Relaxed structures: Bi2Ge3O9

In Bi2Ge3O9, one Ge atom in 6 was replaced by Ti, Ru or W. All runs used one cell of 28 atoms, in which the atoms and the lattice relaxed.

Bi2Ge3O9 (P63/m), relaxed in r2SCAN+rVV10:
{"group": "P6_3/m", "cell": {"a": 6.953, "c": 9.804}, "sites": [["Bi", "4f", "1/3", "2/3", 0.0319], ["Ge", "6h", 0.0769, 0.7833, 0.75], ["O", "6h", 0.0682, 0.799, 0.25], ["O", "12i", 0.0786, 0.6498, 0.6014]]}

Ti substituting for Ge in Bi2Ge3O9 (P63/m), 1 in 6, relaxed in r2SCAN+rVV10:
28
Lattice="7.0413 0.0117 0 -3.5105 5.9908 0 0 0 9.8644" pbc="T T T"
Bi 0.027 3.996 0.287
O 2.782 0.499 0.979
O 5.221 2.121 0.996
O 2.533 3.405 1.004
Ti 1.786 0.473 2.466
Ge 5.689 1.33 2.466
O 0.388 1.641 2.466
Ge 2.979 4.224 2.466
O -2.406 4.772 2.466
O 1.843 5.594 2.466
O 5.221 2.121 3.936
O 2.533 3.405 3.929
O 2.782 0.499 3.953
Bi 0.027 3.996 4.645
Bi 3.543 2.013 5.259
O 0.966 2.568 5.941
O -1.701 3.898 5.938
O 0.828 5.519 5.946
O 1.671 0.41 7.398
O 5.891 1.207 7.398
Ge 0.51 1.753 7.398
O 3.098 4.38 7.398
Ge -2.19 4.687 7.398
Ge 1.772 5.528 7.398
O 0.966 2.568 8.856
O -1.701 3.898 8.858
O 0.828 5.519 8.851
Bi 3.543 2.013 9.538

Ti substituting for Ge in Bi2Ge3O9 (P63/m), 1 in 6, relaxed in rVV10:
28
Lattice="7.1172 0.0084 0 -3.5512 6.0526 0 0 0 10.1268" pbc="T T T"
Bi 0.028 4.035 0.281
O 2.82 0.471 1.026
O 5.308 2.175 1.031
O 2.516 3.446 1.036
Ti 1.814 0.453 2.532
Ge 5.761 1.358 2.532
O 0.421 1.656 2.532
Ge 2.982 4.265 2.532
O -2.44 4.806 2.532
O 1.817 5.659 2.532
O 2.82 0.471 4.037
O 5.308 2.175 4.032
O 2.516 3.446 4.027
Bi 0.028 4.035 4.783
Bi 3.581 2.025 5.381
O 1.019 2.587 6.106
O -1.749 3.906 6.103
O 0.822 5.616 6.111
O 1.726 0.405 7.595
O 5.951 1.249 7.595
Ge 0.537 1.773 7.595
O 3.105 4.395 7.595
Ge -2.222 4.716 7.595
Ge 1.78 5.597 7.595
O 1.019 2.587 9.085
O -1.749 3.906 9.087
O 0.822 5.616 9.079
Bi 3.581 2.025 9.809

Ru substituting for Ge in Bi2Ge3O9 (P63/m), 1 in 6, relaxed in r2SCAN+rVV10:
28
Lattice="7.0275 -0.0345 0.0233 -3.5439 5.8853 0.0449 0.0344 0.0965 9.8219" pbc="T T T"
Bi -0.058 3.927 0.407
O 2.58 3.626 0.776
O 2.73 0.488 1.054
O 5.074 2.064 1.164
Ge 3.122 4.108 2.362
O 0.306 1.804 2.459
O -2.305 4.779 2.519
Ru 1.873 0.842 2.633
Ge 5.64 1.22 2.57
O 1.871 5.364 2.735
O 2.683 2.735 3.392
O 5.308 1.941 4.124
O 2.599 0.32 4.218
Bi -0.155 3.971 4.608
Bi 3.563 1.902 5.357
O 0.981 2.708 5.975
O -1.781 3.874 5.967
O 0.769 5.529 5.962
O 1.687 0.507 7.334
O 5.881 1.261 7.384
Ge 0.514 1.849 7.403
O 3.039 4.352 7.449
Ge -2.234 4.692 7.425
Ge 1.704 5.489 7.432
O 0.712 5.503 8.849
O 0.925 2.553 8.927
O -1.732 3.887 8.873
Bi 3.526 2.121 9.499

Ru substituting for Ge in Bi2Ge3O9 (P63/m), 1 in 6, relaxed in rVV10:
28
Lattice="7.1137 -0.0283 0.0345 -3.5818 5.9564 0.0397 0.0498 0.0962 10.0499" pbc="T T T"
Bi -0.056 3.977 0.413
O 2.587 3.699 0.8
O 2.783 0.479 1.105
O 5.164 2.121 1.196
Ge 3.16 4.164 2.42
O 0.327 1.832 2.511
Ge 5.706 1.247 2.637
O -2.312 4.821 2.568
Ru 1.904 0.844 2.696
O 1.868 5.43 2.828
O 2.703 2.765 3.467
O 5.4 2.001 4.22
O 2.632 0.314 4.305
Bi -0.145 4.006 4.717
Bi 3.61 1.934 5.484
O 1.039 2.734 6.117
O -1.821 3.899 6.097
O 0.793 5.614 6.104
O 1.753 0.51 7.497
O 5.957 1.305 7.565
Ge 0.546 1.872 7.576
O 3.078 4.383 7.639
Ge -2.245 4.74 7.59
Ge 1.736 5.567 7.609
O 0.985 2.569 9.133
O -1.748 3.909 9.065
O 0.723 5.608 9.052
Bi 3.582 2.152 9.729

W substituting for Ge in Bi2Ge3O9 (P63/m), 1 in 6, relaxed in r2SCAN+rVV10:
28
Lattice="6.9509 -0.1121 0 -3.5707 5.7965 0 0 0 9.9478" pbc="T T T"
Bi -0.132 3.698 0.418
O 2.5 0.35 0.819
O 5.275 1.789 0.898
O 2.609 2.893 1.225
W 2.037 1.046 2.487
Ge 4.698 1.133 2.487
O 0.502 1.948 2.487
Ge 2.981 4.097 2.487
O -2.413 4.945 2.487
O 1.6 5.175 2.487
O 2.609 2.893 3.749
O 5.275 1.789 4.076
O 2.5 0.35 4.155
Bi -0.132 3.698 4.556
Bi 3.581 1.769 5.472
O 0.964 2.513 5.977
O -1.77 3.725 5.996
O 0.701 5.295 5.99
O 1.731 0.431 7.461
O 5.817 1.106 7.461
Ge 0.529 1.749 7.461
O 2.978 4.122 7.461
Ge -2.216 4.529 7.461
Ge 1.624 5.234 7.461
O 0.964 2.513 8.944
O -1.77 3.725 8.926
O 0.701 5.295 8.932
Bi 3.581 1.769 9.45

W substituting for Ge in Bi2Ge3O9 (P63/m), 1 in 6, relaxed in rVV10:
28
Lattice="7.0497 -0.1126 0 -3.6206 5.8713 0 0 0 10.1827" pbc="T T T"
Bi -0.123 3.737 0.425
O 2.542 0.344 0.873
O 5.375 1.824 0.91
O 2.609 2.924 1.264
W 2.053 1.068 2.546
Ge 4.767 1.177 2.546
O 0.482 1.953 2.546
Ge 3.001 4.163 2.546
O -2.452 4.994 2.546
O 1.565 5.224 2.546
O 2.609 2.924 3.827
O 2.542 0.344 4.218
O 5.375 1.824 4.182
Bi -0.123 3.737 4.666
Bi 3.634 1.8 5.597
O 1.016 2.541 6.123
O -1.809 3.764 6.139
O 0.712 5.379 6.138
O 1.795 0.444 7.637
O 5.898 1.144 7.637
Ge 0.551 1.778 7.637
O 3.021 4.155 7.637
Ge -2.237 4.589 7.637
Ge 1.652 5.307 7.637
O -1.809 3.764 9.135
O 0.712 5.379 9.136
O 1.016 2.541 9.151
Bi 3.634 1.8 9.677
